Relaxed structures: SrIn2O4

Biaxial strain was applied to SrIn2O4 in the (010) plane. Positive strain is tensile. The atoms and the rest of the lattice relaxed, so that the only stress is the imposed one.

SrIn2O4 (Pnma), -1% biaxial strain in the (010) plane, relaxed in r2SCAN:
{"group": "Pnma", "cell": {"a": 9.751, "b": 3.298, "c": 11.424}, "sites": [["In", "4c", 0.0713, 0.25, 0.6108], ["In", "4c", 0.08, 0.25, 0.1068], ["O", "4c", 0.0211, 0.75, 0.2173], ["O", "4c", 0.0799, 0.25, 0.4246], ["O", "4c", 0.1218, 0.75, 0.9795], ["O", "4c", 0.2076, 0.75, 0.6671], ["Sr", "4c", 0.2449, 0.25, 0.8477]]}

SrIn2O4 (Pnma), -1% biaxial strain in the (010) plane, relaxed in PBEsol:
{"group": "Pnma", "cell": {"a": 9.71, "b": 3.299, "c": 11.385}, "sites": [["In", "4c", 0.0722, 0.25, 0.6106], ["In", "4c", 0.0798, 0.25, 0.107], ["O", "4c", 0.0211, 0.75, 0.2175], ["O", "4c", 0.0806, 0.25, 0.424], ["O", "4c", 0.1231, 0.75, 0.9791], ["O", "4c", 0.2078, 0.75, 0.6691], ["Sr", "4c", 0.2451, 0.25, 0.8478]]}

SrIn2O4 (Pnma), -2% biaxial strain in the (010) plane, relaxed in r2SCAN:
{"group": "Pnma", "cell": {"a": 9.652, "b": 3.322, "c": 11.308}, "sites": [["In", "4c", 0.0735, 0.25, 0.6103], ["In", "4c", 0.0786, 0.25, 0.1076], ["O", "4c", 0.0195, 0.75, 0.2174], ["O", "4c", 0.079, 0.25, 0.4235], ["O", "4c", 0.123, 0.75, 0.9803], ["O", "4c", 0.2086, 0.75, 0.6678], ["Sr", "4c", 0.2459, 0.25, 0.8482]]}

SrIn2O4 (Pnma), -2% biaxial strain in the (010) plane, relaxed in PBEsol:
{"group": "Pnma", "cell": {"a": 9.612, "b": 3.323, "c": 11.27}, "sites": [["In", "4c", 0.0745, 0.25, 0.61], ["In", "4c", 0.0783, 0.25, 0.1078], ["O", "4c", 0.0193, 0.75, 0.2175], ["O", "4c", 0.0796, 0.25, 0.4228], ["O", "4c", 0.1244, 0.75, 0.98], ["O", "4c", 0.2088, 0.75, 0.6698], ["Sr", "4c", 0.2461, 0.25, 0.8483]]}

SrIn2O4 (Pnma), -3% biaxial strain in the (010) plane, relaxed in r2SCAN:
{"group": "Pnma", "cell": {"a": 9.554, "b": 3.348, "c": 11.193}, "sites": [["In", "4c", 0.076, 0.25, 0.6097], ["In", "4c", 0.077, 0.25, 0.1086], ["O", "4c", 0.0177, 0.75, 0.2174], ["O", "4c", 0.0777, 0.25, 0.4222], ["O", "4c", 0.1244, 0.75, 0.9813], ["O", "4c", 0.2097, 0.75, 0.6685], ["Sr", "4c", 0.2471, 0.25, 0.8489]]}

SrIn2O4 (Pnma), -3% biaxial strain in the (010) plane, relaxed in PBEsol:
{"group": "Pnma", "cell": {"a": 9.514, "b": 3.35, "c": 11.155}, "sites": [["In", "4c", 0.0765, 0.25, 0.1089], ["In", "4c", 0.0773, 0.25, 0.6093], ["O", "4c", 0.0173, 0.75, 0.2175], ["O", "4c", 0.0782, 0.25, 0.4214], ["O", "4c", 0.1259, 0.75, 0.9812], ["O", "4c", 0.2099, 0.75, 0.6706], ["Sr", "4c", 0.2474, 0.25, 0.849]]}

SrIn2O4 (Pnma), -3% biaxial strain in the (010) plane, other dimensions held, relaxed in r2SCAN:
{"group": "Pnma", "cell": {"a": 9.554, "b": 3.275, "c": 11.193}, "sites": [["In", "4c", 0.0752, 0.25, 0.6098], ["In", "4c", 0.0781, 0.25, 0.1078], ["O", "4c", 0.018, 0.75, 0.2175], ["O", "4c", 0.0788, 0.25, 0.4225], ["O", "4c", 0.125, 0.75, 0.9808], ["O", "4c", 0.2094, 0.75, 0.6691], ["Sr", "4c", 0.2466, 0.25, 0.8478]]}

SrIn2O4 (Pnma), -3% biaxial strain in the (010) plane, other dimensions held, relaxed in PBEsol:
{"group": "Pnma", "cell": {"a": 9.514, "b": 3.276, "c": 11.155}, "sites": [["In", "4c", 0.0765, 0.25, 0.6094], ["In", "4c", 0.0776, 0.25, 0.1081], ["O", "4c", 0.0177, 0.75, 0.2177], ["O", "4c", 0.0792, 0.25, 0.4216], ["O", "4c", 0.1265, 0.75, 0.9807], ["O", "4c", 0.2097, 0.75, 0.6712], ["Sr", "4c", 0.247, 0.25, 0.8479]]}
